Relaxed structures: InGa2Al3As6

Biaxial strain was applied to InGa2Al3As6 in the (0001) plane. Positive strain is tensile. Indices refer to the conventional cell of the ordered crystal (P3m1). The atoms and the rest of the lattice relaxed, so that the only stress is the imposed one.

InGa2Al3As6 (P3m1), relaxed in HSE06 (our DFT code):
{"group": "P3m1", "cell": {"a": 4.056, "c": 20.055}, "sites": [["Al", "1a", 0, 0, 0.4969], ["Al", "1c", "2/3", "1/3", 0.0056], ["Al", "1c", "2/3", "1/3", 0.6601], ["As", "1a", 0, 0, 0.293], ["As", "1a", 0, 0, 0.6202], ["As", "1a", 0, 0, 0.9659], ["As", "1c", "2/3", "1/3", 0.1289], ["As", "1c", "2/3", "1/3", 0.4569], ["As", "1c", "2/3", "1/3", 0.7825], ["Ga", "1a", 0, 0, 0.1698], ["Ga", "1c", "2/3", "1/3", 0.3336], ["In", "1a", 0, 0, 0.8345]]}

InGa2Al3As6 (P3m1), relaxed in PBEsol+D3(BJ) (VASP):
{"group": "P3m1", "cell": {"a": 4.008, "c": 19.846}, "sites": [["Al", "1a", 0, 0, 0.4965], ["Al", "1c", "2/3", "1/3", 0.0059], ["Al", "1c", "2/3", "1/3", 0.66], ["As", "1a", 0, 0, 0.293], ["As", "1a", 0, 0, 0.6198], ["As", "1a", 0, 0, 0.9662], ["As", "1c", "2/3", "1/3", 0.1294], ["As", "1c", "2/3", "1/3", 0.4563], ["As", "1c", "2/3", "1/3", 0.7823], ["Ga", "1a", 0, 0, 0.17], ["Ga", "1c", "2/3", "1/3", 0.3334], ["In", "1a", 0, 0, 0.8352]]}

InGa2Al3As6 (P3m1), relaxed in r2SCAN+D3(BJ)-ATM (our DFT code):
{"group": "P3m1", "cell": {"a": 4.033, "c": 19.982}, "sites": [["Al", "1a", 0, 0, 0.4967], ["Al", "1c", "2/3", "1/3", 0.0059], ["Al", "1c", "2/3", "1/3", 0.66], ["As", "1a", 0, 0, 0.293], ["As", "1a", 0, 0, 0.6198], ["As", "1a", 0, 0, 0.9662], ["As", "1c", "2/3", "1/3", 0.1292], ["As", "1c", "2/3", "1/3", 0.4565], ["As", "1c", "2/3", "1/3", 0.7821], ["Ga", "1a", 0, 0, 0.1701], ["Ga", "1c", "2/3", "1/3", 0.3336], ["In", "1a", 0, 0, 0.8349]]}

InGa2Al3As6 (P3m1), +1.5% biaxial strain in the (0001) plane, relaxed in HSE06 (our DFT code):
{"group": "P3m1", "cell": {"a": 4.117, "c": 19.931}, "sites": [["Al", "1a", 0, 0, 0.4967], ["Al", "1c", "2/3", "1/3", 0.0049], ["Al", "1c", "2/3", "1/3", 0.6599], ["As", "1a", 0, 0, 0.2934], ["As", "1a", 0, 0, 0.6209], ["As", "1a", 0, 0, 0.9662], ["As", "1c", "2/3", "1/3", 0.1291], ["As", "1c", "2/3", "1/3", 0.4576], ["As", "1c", "2/3", "1/3", 0.7832], ["Ga", "1a", 0, 0, 0.1692], ["Ga", "1c", "2/3", "1/3", 0.3333], ["In", "1a", 0, 0, 0.8336]]}

InGa2Al3As6 (P3m1), +1.5% biaxial strain in the (0001) plane, relaxed in PBEsol (our DFT code):
{"group": "P3m1", "cell": {"a": 4.104, "c": 19.878}, "sites": [["Al", "1a", 0, 0, 0.4964], ["Al", "1c", "2/3", "1/3", 0.005], ["Al", "1c", "2/3", "1/3", 0.6598], ["As", "1a", 0, 0, 0.2934], ["As", "1a", 0, 0, 0.6207], ["As", "1a", 0, 0, 0.9664], ["As", "1c", "2/3", "1/3", 0.1294], ["As", "1c", "2/3", "1/3", 0.4572], ["As", "1c", "2/3", "1/3", 0.7832], ["Ga", "1a", 0, 0, 0.1693], ["Ga", "1c", "2/3", "1/3", 0.3331], ["In", "1a", 0, 0, 0.834]]}

InGa2Al3As6 (P3m1), +1.5% biaxial strain in the (0001) plane, relaxed in r2SCAN (our DFT code):
{"group": "P3m1", "cell": {"a": 4.11, "c": 19.935}, "sites": [["Al", "1a", 0, 0, 0.4965], ["Al", "1c", "2/3", "1/3", 0.0052], ["Al", "1c", "2/3", "1/3", 0.6598], ["As", "1a", 0, 0, 0.2934], ["As", "1a", 0, 0, 0.6206], ["As", "1a", 0, 0, 0.9665], ["As", "1c", "2/3", "1/3", 0.1293], ["As", "1c", "2/3", "1/3", 0.4573], ["As", "1c", "2/3", "1/3", 0.7829], ["Ga", "1a", 0, 0, 0.1695], ["Ga", "1c", "2/3", "1/3", 0.3333], ["In", "1a", 0, 0, 0.8339]]}

InGa2Al3As6 (P3m1), +1.5% biaxial strain in the (0001) plane, relaxed in PBEsol+D3(BJ) (VASP):
{"group": "P3m1", "cell": {"a": 4.068, "c": 19.707}, "sites": [["Al", "1a", 0, 0, 0.4962], ["Al", "1c", "2/3", "1/3", 0.0051], ["Al", "1c", "2/3", "1/3", 0.6596], ["As", "1a", 0, 0, 0.2935], ["As", "1a", 0, 0, 0.6206], ["As", "1a", 0, 0, 0.9666], ["As", "1c", "2/3", "1/3", 0.1296], ["As", "1c", "2/3", "1/3", 0.4571], ["As", "1c", "2/3", "1/3", 0.7831], ["Ga", "1a", 0, 0, 0.1693], ["Ga", "1c", "2/3", "1/3", 0.333], ["In", "1a", 0, 0, 0.8343]]}

InGa2Al3As6 (P3m1), +1.5% biaxial strain in the (0001) plane, relaxed in r2SCAN+D3(BJ)-ATM (our DFT code):
{"group": "P3m1", "cell": {"a": 4.094, "c": 19.861}, "sites": [["Al", "1a", 0, 0, 0.4965], ["Al", "1c", "2/3", "1/3", 0.0052], ["Al", "1c", "2/3", "1/3", 0.6597], ["As", "1a", 0, 0, 0.2934], ["As", "1a", 0, 0, 0.6205], ["As", "1a", 0, 0, 0.9665], ["As", "1c", "2/3", "1/3", 0.1293], ["As", "1c", "2/3", "1/3", 0.4572], ["As", "1c", "2/3", "1/3", 0.7828], ["Ga", "1a", 0, 0, 0.1695], ["Ga", "1c", "2/3", "1/3", 0.3333], ["In", "1a", 0, 0, 0.834]]}

InGa2Al3As6 (P3m1), +3% biaxial strain in the (0001) plane, relaxed in HSE06 (our DFT code):
{"group": "P3m1", "cell": {"a": 4.178, "c": 19.816}, "sites": [["Al", "1a", 0, 0, 0.4965], ["Al", "1c", "2/3", "1/3", 0.0042], ["Al", "1c", "2/3", "1/3", 0.6596], ["As", "1a", 0, 0, 0.2938], ["As", "1a", 0, 0, 0.6215], ["As", "1a", 0, 0, 0.9665], ["As", "1c", "2/3", "1/3", 0.1293], ["As", "1c", "2/3", "1/3", 0.4583], ["As", "1c", "2/3", "1/3", 0.7838], ["Ga", "1a", 0, 0, 0.1686], ["Ga", "1c", "2/3", "1/3", 0.333], ["In", "1a", 0, 0, 0.8328]]}

InGa2Al3As6 (P3m1), +3% biaxial strain in the (0001) plane, relaxed in PBEsol (our DFT code):
{"group": "P3m1", "cell": {"a": 4.165, "c": 19.755}, "sites": [["Al", "1a", 0, 0, 0.4961], ["Al", "1c", "2/3", "1/3", 0.0042], ["Al", "1c", "2/3", "1/3", 0.6595], ["As", "1a", 0, 0, 0.2938], ["As", "1a", 0, 0, 0.6214], ["As", "1a", 0, 0, 0.9667], ["As", "1c", "2/3", "1/3", 0.1296], ["As", "1c", "2/3", "1/3", 0.458], ["As", "1c", "2/3", "1/3", 0.7839], ["Ga", "1a", 0, 0, 0.1687], ["Ga", "1c", "2/3", "1/3", 0.3329], ["In", "1a", 0, 0, 0.8332]]}

InGa2Al3As6 (P3m1), +3% biaxial strain in the (0001) plane, relaxed in r2SCAN (our DFT code):
{"group": "P3m1", "cell": {"a": 4.17, "c": 19.825}, "sites": [["Al", "1a", 0, 0, 0.4963], ["Al", "1c", "2/3", "1/3", 0.0045], ["Al", "1c", "2/3", "1/3", 0.6596], ["As", "1a", 0, 0, 0.2937], ["As", "1a", 0, 0, 0.6212], ["As", "1a", 0, 0, 0.9667], ["As", "1c", "2/3", "1/3", 0.1294], ["As", "1c", "2/3", "1/3", 0.4579], ["As", "1c", "2/3", "1/3", 0.7836], ["Ga", "1a", 0, 0, 0.1689], ["Ga", "1c", "2/3", "1/3", 0.333], ["In", "1a", 0, 0, 0.8331]]}

InGa2Al3As6 (P3m1), +3% biaxial strain in the (0001) plane, relaxed in PBEsol+D3(BJ) (VASP):
{"group": "P3m1", "cell": {"a": 4.128, "c": 19.575}, "sites": [["Al", "1a", 0, 0, 0.4959], ["Al", "1c", "2/3", "1/3", 0.0043], ["Al", "1c", "2/3", "1/3", 0.6592], ["As", "1a", 0, 0, 0.2939], ["As", "1a", 0, 0, 0.6214], ["As", "1a", 0, 0, 0.967], ["As", "1c", "2/3", "1/3", 0.1298], ["As", "1c", "2/3", "1/3", 0.4579], ["As", "1c", "2/3", "1/3", 0.7838], ["Ga", "1a", 0, 0, 0.1687], ["Ga", "1c", "2/3", "1/3", 0.3327], ["In", "1a", 0, 0, 0.8334]]}

InGa2Al3As6 (P3m1), +3% biaxial strain in the (0001) plane, relaxed in r2SCAN+D3(BJ)-ATM (our DFT code):
{"group": "P3m1", "cell": {"a": 4.154, "c": 19.748}, "sites": [["Al", "1a", 0, 0, 0.4963], ["Al", "1c", "2/3", "1/3", 0.0045], ["Al", "1c", "2/3", "1/3", 0.6595], ["As", "1a", 0, 0, 0.2937], ["As", "1a", 0, 0, 0.6212], ["As", "1a", 0, 0, 0.9668], ["As", "1c", "2/3", "1/3", 0.1295], ["As", "1c", "2/3", "1/3", 0.4579], ["As", "1c", "2/3", "1/3", 0.7835], ["Ga", "1a", 0, 0, 0.1689], ["Ga", "1c", "2/3", "1/3", 0.333], ["In", "1a", 0, 0, 0.8332]]}

InGa2Al3As6 (P3m1), +4.5% biaxial strain in the (0001) plane, relaxed in HSE06 (our DFT code):
{"group": "P3m1", "cell": {"a": 4.239, "c": 19.71}, "sites": [["Al", "1a", 0, 0, 0.4964], ["Al", "1c", "2/3", "1/3", 0.0036], ["Al", "1c", "2/3", "1/3", 0.6595], ["As", "1a", 0, 0, 0.2941], ["As", "1a", 0, 0, 0.6221], ["As", "1a", 0, 0, 0.9667], ["As", "1c", "2/3", "1/3", 0.1294], ["As", "1c", "2/3", "1/3", 0.4588], ["As", "1c", "2/3", "1/3", 0.7845], ["Ga", "1a", 0, 0, 0.1681], ["Ga", "1c", "2/3", "1/3", 0.3328], ["In", "1a", 0, 0, 0.8321]]}

InGa2Al3As6 (P3m1), +4.5% biaxial strain in the (0001) plane, relaxed in PBEsol (our DFT code):
{"group": "P3m1", "cell": {"a": 4.225, "c": 19.636}, "sites": [["Al", "1a", 0, 0, 0.4959], ["Al", "1c", "2/3", "1/3", 0.0035], ["Al", "1c", "2/3", "1/3", 0.6592], ["As", "1a", 0, 0, 0.2942], ["As", "1a", 0, 0, 0.6221], ["As", "1a", 0, 0, 0.967], ["As", "1c", "2/3", "1/3", 0.1297], ["As", "1c", "2/3", "1/3", 0.4586], ["As", "1c", "2/3", "1/3", 0.7845], ["Ga", "1a", 0, 0, 0.1682], ["Ga", "1c", "2/3", "1/3", 0.3326], ["In", "1a", 0, 0, 0.8324]]}

InGa2Al3As6 (P3m1), +4.5% biaxial strain in the (0001) plane, relaxed in r2SCAN (our DFT code):
{"group": "P3m1", "cell": {"a": 4.231, "c": 19.722}, "sites": [["Al", "1a", 0, 0, 0.4962], ["Al", "1c", "2/3", "1/3", 0.0039], ["Al", "1c", "2/3", "1/3", 0.6595], ["As", "1a", 0, 0, 0.294], ["As", "1a", 0, 0, 0.6218], ["As", "1a", 0, 0, 0.9669], ["As", "1c", "2/3", "1/3", 0.1295], ["As", "1c", "2/3", "1/3", 0.4585], ["As", "1c", "2/3", "1/3", 0.7842], ["Ga", "1a", 0, 0, 0.1684], ["Ga", "1c", "2/3", "1/3", 0.3328], ["In", "1a", 0, 0, 0.8324]]}

InGa2Al3As6 (P3m1), +4.5% biaxial strain in the (0001) plane, relaxed in PBEsol+D3(BJ) (VASP):
{"group": "P3m1", "cell": {"a": 4.188, "c": 19.45}, "sites": [["Al", "1a", 0, 0, 0.4957], ["Al", "1c", "2/3", "1/3", 0.0035], ["Al", "1c", "2/3", "1/3", 0.6589], ["As", "1a", 0, 0, 0.2944], ["As", "1a", 0, 0, 0.6221], ["As", "1a", 0, 0, 0.9673], ["As", "1c", "2/3", "1/3", 0.1299], ["As", "1c", "2/3", "1/3", 0.4587], ["As", "1c", "2/3", "1/3", 0.7845], ["Ga", "1a", 0, 0, 0.1681], ["Ga", "1c", "2/3", "1/3", 0.3324], ["In", "1a", 0, 0, 0.8326]]}

InGa2Al3As6 (P3m1), +4.5% biaxial strain in the (0001) plane, relaxed in r2SCAN+D3(BJ)-ATM (our DFT code):
{"group": "P3m1", "cell": {"a": 4.215, "c": 19.644}, "sites": [["Al", "1a", 0, 0, 0.4961], ["Al", "1c", "2/3", "1/3", 0.0038], ["Al", "1c", "2/3", "1/3", 0.6594], ["As", "1a", 0, 0, 0.2941], ["As", "1a", 0, 0, 0.6218], ["As", "1a", 0, 0, 0.967], ["As", "1c", "2/3", "1/3", 0.1296], ["As", "1c", "2/3", "1/3", 0.4585], ["As", "1c", "2/3", "1/3", 0.7842], ["Ga", "1a", 0, 0, 0.1684], ["Ga", "1c", "2/3", "1/3", 0.3328], ["In", "1a", 0, 0, 0.8324]]}

InGa2Al3As6 (P3m1), +4.5% biaxial strain in the (0001) plane, other dimensions held, relaxed in HSE06 (our DFT code):
{"group": "P3m1", "cell": {"a": 4.239, "c": 20.055}, "sites": [["Al", "1a", 0, 0, 0.4968], ["Al", "1c", "2/3", "1/3", 0.0042], ["Al", "1c", "2/3", "1/3", 0.6599], ["As", "1a", 0, 0, 0.2937], ["As", "1a", 0, 0, 0.6216], ["As", "1a", 0, 0, 0.9661], ["As", "1c", "2/3", "1/3", 0.1291], ["As", "1c", "2/3", "1/3", 0.4583], ["As", "1c", "2/3", "1/3", 0.784], ["Ga", "1a", 0, 0, 0.1686], ["Ga", "1c", "2/3", "1/3", 0.3332], ["In", "1a", 0, 0, 0.8324]]}

InGa2Al3As6 (P3m1), +4.5% biaxial strain in the (0001) plane, other dimensions held, relaxed in PBEsol (our DFT code):
{"group": "P3m1", "cell": {"a": 4.225, "c": 20.01}, "sites": [["Al", "1a", 0, 0, 0.4964], ["Al", "1c", "2/3", "1/3", 0.0042], ["Al", "1c", "2/3", "1/3", 0.6598], ["As", "1a", 0, 0, 0.2937], ["As", "1a", 0, 0, 0.6215], ["As", "1a", 0, 0, 0.9664], ["As", "1c", "2/3", "1/3", 0.1293], ["As", "1c", "2/3", "1/3", 0.458], ["As", "1c", "2/3", "1/3", 0.7841], ["Ga", "1a", 0, 0, 0.1687], ["Ga", "1c", "2/3", "1/3", 0.333], ["In", "1a", 0, 0, 0.8328]]}

InGa2Al3As6 (P3m1), +4.5% biaxial strain in the (0001) plane, other dimensions held, relaxed in r2SCAN (our DFT code):
{"group": "P3m1", "cell": {"a": 4.231, "c": 20.053}, "sites": [["Al", "1a", 0, 0, 0.4966], ["Al", "1c", "2/3", "1/3", 0.0044], ["Al", "1c", "2/3", "1/3", 0.6599], ["As", "1a", 0, 0, 0.2936], ["As", "1a", 0, 0, 0.6213], ["As", "1a", 0, 0, 0.9664], ["As", "1c", "2/3", "1/3", 0.1292], ["As", "1c", "2/3", "1/3", 0.458], ["As", "1c", "2/3", "1/3", 0.7838], ["Ga", "1a", 0, 0, 0.1689], ["Ga", "1c", "2/3", "1/3", 0.3332], ["In", "1a", 0, 0, 0.8327]]}

InGa2Al3As6 (P3m1), +4.5% biaxial strain in the (0001) plane, other dimensions held, relaxed in PBEsol+D3(BJ) (VASP):
{"group": "P3m1", "cell": {"a": 4.188, "c": 19.848}, "sites": [["Al", "1a", 0, 0, 0.4962], ["Al", "1c", "2/3", "1/3", 0.0042], ["Al", "1c", "2/3", "1/3", 0.6596], ["As", "1a", 0, 0, 0.2938], ["As", "1a", 0, 0, 0.6215], ["As", "1a", 0, 0, 0.9666], ["As", "1c", "2/3", "1/3", 0.1295], ["As", "1c", "2/3", "1/3", 0.458], ["As", "1c", "2/3", "1/3", 0.784], ["Ga", "1a", 0, 0, 0.1687], ["Ga", "1c", "2/3", "1/3", 0.3329], ["In", "1a", 0, 0, 0.833]]}

InGa2Al3As6 (P3m1), +4.5% biaxial strain in the (0001) plane, other dimensions held, relaxed in r2SCAN+D3(BJ)-ATM (our DFT code):
{"group": "P3m1", "cell": {"a": 4.215, "c": 19.982}, "sites": [["Al", "1a", 0, 0, 0.4965], ["Al", "1c", "2/3", "1/3", 0.0044], ["Al", "1c", "2/3", "1/3", 0.6598], ["As", "1a", 0, 0, 0.2937], ["As", "1a", 0, 0, 0.6213], ["As", "1a", 0, 0, 0.9665], ["As", "1c", "2/3", "1/3", 0.1293], ["As", "1c", "2/3", "1/3", 0.458], ["As", "1c", "2/3", "1/3", 0.7837], ["Ga", "1a", 0, 0, 0.1689], ["Ga", "1c", "2/3", "1/3", 0.3331], ["In", "1a", 0, 0, 0.8328]]}
